Computed properties of La3IrSn3Ge2 (P-62m)

The starting structure is a calculated one from the Alexandria database (agm002373968).

VASP relaxed the cell in r2SCAN, with PBE PAW potentials (Ge_d, Sn_d, La, Ir), a 500 eV cutoff, Gaussian smearing of 0.1 eV. A copy was also relaxed with PBEsol (VASP) and the machine-learned potential PET-OMat-S.

Computing times, on virtual CPUs of a shared Intel Xeon server
Method | k-points | One run
r2SCAN (VASP) | 5×5×8 | 5 min on 4 CPUs
PBEsol (VASP) | 5×5×8 | 7 min on 1 CPU
mBEEF (VASP) | 5×5×8 | 5.5 min on 2 CPUs
PET-OMat-S | n/a | under 1 s on 1 CPU
One run is the wall time to compute the 9-atom cell from scratch, at fixed geometry with those k-points, plus any analysis of its bands, orbitals and charges, which differs between methods.

The density of states is a broadened average over interpolated bands, and can be 20% or more from the value at the Fermi level itself.

The crystal is hexagonal (P-62m). Its primitive cell in fractional coordinates:
a, b, c = 7.729, 7.729, 4.378 Å; α, β, γ = 90°, 90°, 120°
Ge 0.3333 0.6667 0.5
Ge 0.6667 0.3333 0.5
Sn 0.7654 0 0.5
Sn 0.2346 0.2346 0.5
Sn 0 0.7654 0.5
La 0.4049 0 0
La 0.5951 0.5951 0
La 0 0.4049 0
Ir 0 0 0

At 0 K, PET-OMat-S finds almost no stiffness against one strain.

Formation energy (eV/atom): r2SCAN gives −0.780, PBEsol gives −0.759, PET-OMat-S gives −0.727
Volume per atom (Å³): r2SCAN gives 25.17, PBEsol gives 24.26, PET-OMat-S gives 25.47
Density of states at E_F (states/eV per atom): r2SCAN gives 0.55, PBEsol gives 0.55

It has no band gap in r2SCAN. PBEsol in the program GPAW has no result, as it didn't converge within the allowed steps.